Relaxed structures: Ge4Si5C3

One point defect at a time was put into Ge4Si5C3: Si vacancy (site 2 of 5); Si vacancy (site 4 of 5). The perfect cell has 48 atoms. Its lattice was held, and the atoms relaxed.

A neutral Si vacancy (site 2 of 5) in Ge4Si5C3 (P3m1), 48-atom cell, relaxed in r2SCAN:
{"group": "P3m1", "cell": {"a": 7.008, "c": 18.013}, "sites": [["C", "1a", 0, 0, 0.1521], ["C", "1a", 0, 0, 0.2396], ["C", "1c", "2/3", "1/3", 0.4409], ["C", "3d", 0.0012, 0.5006, 0.1538], ["C", "3d", 0.1394, 0.2788, 0.4439], ["C", "3d", 0.5025, 0.005, 0.2412], ["Ge", "1b", "1/3", "2/3", 0.2888], ["Ge", "1b", "1/3", "2/3", 0.9233], ["Ge", "1c", "2/3", "1/3", 0.5507], ["Ge", "1c", "2/3", "1/3", 0.9874], ["Ge", "3d", 0.1661, 0.3322, 0.5479], ["Ge", "3d", 0.1668, 0.3336, 0.9864], ["Ge", "3d", 0.3349, 0.1675, 0.9241], ["Ge", "3d", 0.3349, 0.1675, 0.2796], ["Si", "1a", 0, 0, 0.6136], ["Si", "1a", 0, 0, 0.7421], ["Si", "1b", "1/3", "2/3", 0.7918], ["Si", "1c", "2/3", "1/3", 0.1192], ["Si", "3d", 0.0004, 0.5002, 0.738], ["Si", "3d", 0.1672, 0.3345, 0.1192], ["Si", "3d", 0.3212, 0.1606, 0.412], ["Si", "3d", 0.3361, 0.168, 0.7927], ["Si", "3d", 0.5003, 0.0006, 0.6083]]}

A neutral Si vacancy (site 2 of 5) in Ge4Si5C3 (P3m1), 48-atom cell, relaxed in PBEsol:
{"group": "P3m1", "cell": {"a": 6.831, "c": 18.374}, "sites": [["C", "1b", "1/3", "2/3", 0.4382], ["C", "1c", "2/3", "1/3", 0.1557], ["C", "1c", "2/3", "1/3", 0.2414], ["C", "3d", 0.1659, 0.3318, 0.1574], ["C", "3d", 0.1685, 0.3369, 0.2428], ["C", "3d", 0.377, 0.1885, 0.4398], ["Ge", "1a", 0, 0, 0.2903], ["Ge", "1a", 0, 0, 0.9208], ["Ge", "1b", "1/3", "2/3", 0.5462], ["Ge", "1b", "1/3", "2/3", 0.9947], ["Ge", "3d", 0.0009, 0.5005, 0.922], ["Ge", "3d", 0.0014, 0.5007, 0.2809], ["Ge", "3d", 0.33, 0.165, 0.5415], ["Ge", "3d", 0.3322, 0.1661, 0.9937], ["Si", "1a", 0, 0, 0.7918], ["Si", "1b", "1/3", "2/3", 0.1244], ["Si", "1c", "2/3", "1/3", 0.6102], ["Si", "1c", "2/3", "1/3", 0.735], ["Si", "3d", 0.0003, 0.5002, 0.7929], ["Si", "3d", 0.1664, 0.3327, 0.6081], ["Si", "3d", 0.1672, 0.3344, 0.7334], ["Si", "3d", 0.3318, 0.1659, 0.1242], ["Si", "3d", 0.5039, 0.0079, 0.4105]]}
